Relaxed structures: TiTa2W3

Biaxial strain was applied to TiTa2W3 in the (100) plane. Positive strain is tensile. Indices refer to the conventional cell of the ordered crystal (P2/m). The atoms and the rest of the lattice relaxed, so that the only stress is the imposed one.

TiTa2W3 (P2/m), relaxed in r2SCAN (VASP):
{"group": "P2/m", "cell": {"a": 2.793, "b": 4.519, "c": 7.895, "beta": 90.54}, "sites": [["Ta", "2m", 0.3346, 0, 0.1693], ["Ti", "1c", 0, 0, 0.5], ["W", "1b", 0, 0.5, 0], ["W", "2n", 0.3427, 0.5, 0.663]]}

TiTa2W3 (P2/m), relaxed in PBEsol (GPAW):
{"group": "P2/m", "cell": {"a": 2.773, "b": 4.497, "c": 7.82, "beta": 90.48}, "sites": [["Ta", "2m", 0.3343, 0, 0.1693], ["Ti", "1c", 0, 0, 0.5], ["W", "1b", 0, 0.5, 0], ["W", "2n", 0.3396, 0.5, 0.6632]]}

TiTa2W3 (P2/m), relaxed in optB88-vdW (SIESTA):
{"group": "P2/m", "cell": {"a": 2.807, "b": 4.53, "c": 7.906, "beta": 90.53}, "sites": [["Ta", "2m", 0.3351, 0, 0.1693], ["Ti", "1c", 0, 0, 0.5], ["W", "1b", 0, 0.5, 0], ["W", "2n", 0.3409, 0.5, 0.6631]]}

TiTa2W3 (P2/m), -1.2% biaxial strain in the (100) plane, relaxed in r2SCAN (VASP):
{"group": "P2/m", "cell": {"a": 2.83, "b": 4.465, "c": 7.801, "beta": 90.57}, "sites": [["Ta", "2m", 0.3351, 0, 0.1692], ["Ti", "1c", 0, 0, 0.5], ["W", "1b", 0, 0.5, 0], ["W", "2n", 0.3416, 0.5, 0.6633]]}

TiTa2W3 (P2/m), -1.2% biaxial strain in the (100) plane, relaxed in PBE (VASP):
{"group": "P2/m", "cell": {"a": 2.839, "b": 4.488, "c": 7.811, "beta": 90.47}, "sites": [["Ta", "2m", 0.3353, 0, 0.1694], ["Ti", "1c", 0, 0, 0.5], ["W", "1b", 0, 0.5, 0], ["W", "2n", 0.3393, 0.5, 0.6632]]}

TiTa2W3 (P2/m), -1.2% biaxial strain in the (100) plane, relaxed in optB88-vdW (SIESTA):
{"group": "P2/m", "cell": {"a": 2.845, "b": 4.476, "c": 7.812, "beta": 90.49}, "sites": [["Ta", "2m", 0.3356, 0, 0.1693], ["Ti", "1c", 0, 0, 0.5], ["W", "1b", 0, 0.5, 0], ["W", "2n", 0.3397, 0.5, 0.6633]]}

TiTa2W3 (P2/m), +1.2% biaxial strain in the (100) plane, relaxed in r2SCAN (VASP):
{"group": "P2/m", "cell": {"a": 2.762, "b": 4.574, "c": 7.99, "beta": 90.51}, "sites": [["Ta", "2m", 0.3338, 0, 0.1692], ["Ti", "1c", 0, 0, 0.5], ["W", "1b", 0, 0.5, 0], ["W", "2n", 0.3436, 0.5, 0.6629]]}

TiTa2W3 (P2/m), +1.2% biaxial strain in the (100) plane, relaxed in PBE (VASP):
{"group": "P2/m", "cell": {"a": 2.772, "b": 4.597, "c": 8.001, "beta": 90.48}, "sites": [["Ta", "2m", 0.3336, 0, 0.1693], ["Ti", "1c", 0, 0, 0.5], ["W", "1b", 0, 0.5, 0], ["W", "2n", 0.3412, 0.5, 0.6629]]}

TiTa2W3 (P2/m), +1.2% biaxial strain in the (100) plane, relaxed in optB88-vdW (SIESTA):
{"group": "P2/m", "cell": {"a": 2.771, "b": 4.585, "c": 8.002, "beta": 90.52}, "sites": [["Ta", "2m", 0.3337, 0, 0.1693], ["Ti", "1c", 0, 0, 0.5], ["W", "1b", 0, 0.5, 0], ["W", "2n", 0.3422, 0.5, 0.6628]]}

TiTa2W3 (P2/m), +2.4% biaxial strain in the (100) plane, relaxed in r2SCAN (VASP):
{"group": "P2/m", "cell": {"a": 2.734, "b": 4.628, "c": 8.085, "beta": 90.56}, "sites": [["Ta", "2m", 0.333, 0, 0.1691], ["Ti", "1c", 0, 0, 0.5], ["W", "1b", 0, 0.5, 0], ["W", "2n", 0.3441, 0.5, 0.6628]]}

TiTa2W3 (P2/m), +2.4% biaxial strain in the (100) plane, relaxed in PBE (VASP):
{"group": "P2/m", "cell": {"a": 2.742, "b": 4.651, "c": 8.096, "beta": 90.53}, "sites": [["Ta", "2m", 0.3329, 0, 0.1691], ["Ti", "1c", 0, 0, 0.5], ["W", "1b", 0, 0.5, 0], ["W", "2n", 0.3415, 0.5, 0.6629]]}

TiTa2W3 (P2/m), +2.4% biaxial strain in the (100) plane, relaxed in PBEsol (GPAW):
{"group": "P2/m", "cell": {"a": 2.713, "b": 4.606, "c": 8.009, "beta": 90.55}, "sites": [["Ta", "2m", 0.3331, 0, 0.169], ["Ti", "1c", 0, 0, 0.5], ["W", "1b", 0, 0.5, 0], ["W", "2n", 0.3405, 0.5, 0.6631]]}

TiTa2W3 (P2/m), +2.4% biaxial strain in the (100) plane, relaxed in optB88-vdW (SIESTA):
{"group": "P2/m", "cell": {"a": 2.741, "b": 4.639, "c": 8.097, "beta": 90.6}, "sites": [["Ta", "2m", 0.3333, 0, 0.1691], ["Ti", "1c", 0, 0, 0.5], ["W", "1b", 0, 0.5, 0], ["W", "2n", 0.3422, 0.5, 0.6627]]}

TiTa2W3 (P2/m), +2.4% biaxial strain in the (100) plane, other dimensions held, relaxed in r2SCAN (VASP):
{"group": "P2/m", "cell": {"a": 2.793, "b": 4.628, "c": 8.085, "beta": 90.55}, "sites": [["Ta", "2m", 0.3336, 0, 0.169], ["Ti", "1c", 0, 0, 0.5], ["W", "1b", 0, 0.5, 0], ["W", "2n", 0.3452, 0.5, 0.6629]]}

TiTa2W3 (P2/m), +2.4% biaxial strain in the (100) plane, other dimensions held, relaxed in PBE (VASP):
{"group": "P2/m", "cell": {"a": 2.803, "b": 4.651, "c": 8.096, "beta": 90.49}, "sites": [["Ta", "2m", 0.3335, 0, 0.169], ["Ti", "1c", 0, 0, 0.5], ["W", "1b", 0, 0.5, 0], ["W", "2n", 0.3428, 0.5, 0.663]]}

TiTa2W3 (P2/m), +2.4% biaxial strain in the (100) plane, other dimensions held, relaxed in optB88-vdW (SIESTA):
{"group": "P2/m", "cell": {"a": 2.806, "b": 4.639, "c": 8.097, "beta": 90.54}, "sites": [["Ta", "2m", 0.334, 0, 0.169], ["Ti", "1c", 0, 0, 0.5], ["W", "1b", 0, 0.5, 0], ["W", "2n", 0.3438, 0.5, 0.6629]]}
